Computed properties of Sr2VReO6 (Fm-3m)

The starting structure is that of Sr2CrReO6 (Fm-3m), with Cr replaced by V.

We optimised the atoms and lattice with plane-wave PBEsol in our DFT code, keeping the symmetry. We then ran r2SCAN (VASP) on the result.

Computing times, on virtual CPUs of a shared Intel Xeon (Granite Rapids) server
Method | k-points | One run
PBEsol (our DFT code) | 7×7×7 | 30 s on 1 CPU
r2SCAN (VASP) | 7×7×7 | not given
One run is the wall time to compute the 10-atom cell from scratch, at fixed geometry with those k-points, plus any analysis of its bands, orbitals and charges, which differs between methods.

The density of states is a broadened average over interpolated bands, and can be 20% or more from the value at the Fermi level itself. PBEsol often misses the gap of magnetic compounds like this one. Bulk Sr2VReO6 was computed with parallel spins. At its relaxed geometry under PBEsol, the lower of two antiparallel starts ends within 15 meV per magnetic atom, so the true order is left open.

data_Sr2VReO6
_symmetry_space_group_name_H-M 'Fm-3m'
_symmetry_Int_Tables_number 225
_cell_length_a 7.748
_cell_length_b 7.748
_cell_length_c 7.748
_cell_angle_alpha 90
_cell_angle_beta 90
_cell_angle_gamma 90
loop_
_atom_site_label
_atom_site_fract_x
_atom_site_fract_y
_atom_site_fract_z
O1 0 0 0.2524
V1 0 0 0.5
Sr1 0.25 0.25 0.25
Re1 0 0 0

At 0 K, PBEsol finds no imaginary vibration at the zone centre.

Property | Method and value
Formation energy (eV/atom) | PBEsol gives −2.524
Spin moment per atom (μB) | PBEsol gives 0.02, r2SCAN gives 0.14
Volume per atom (Å³) | PBEsol gives 11.63
Bulk modulus (GPa) | PBEsol gives 196
Density of states at E_F (states/eV per atom) | PBEsol gives 0.42, r2SCAN gives 0.41
Shear modulus (GPa) | PBEsol gives 99
Highest phonon at Γ (cm⁻¹) | PBEsol gives 734

It has no band gap in PBEsol, and the states at the Fermi level are mainly Re d, V d and O p. Local-orbital PBE in the program CP2K has no result, as it didn't converge within the allowed steps. The hybrid HSE06 in our DFT code has no result, as its electronic state failed the program's own checks.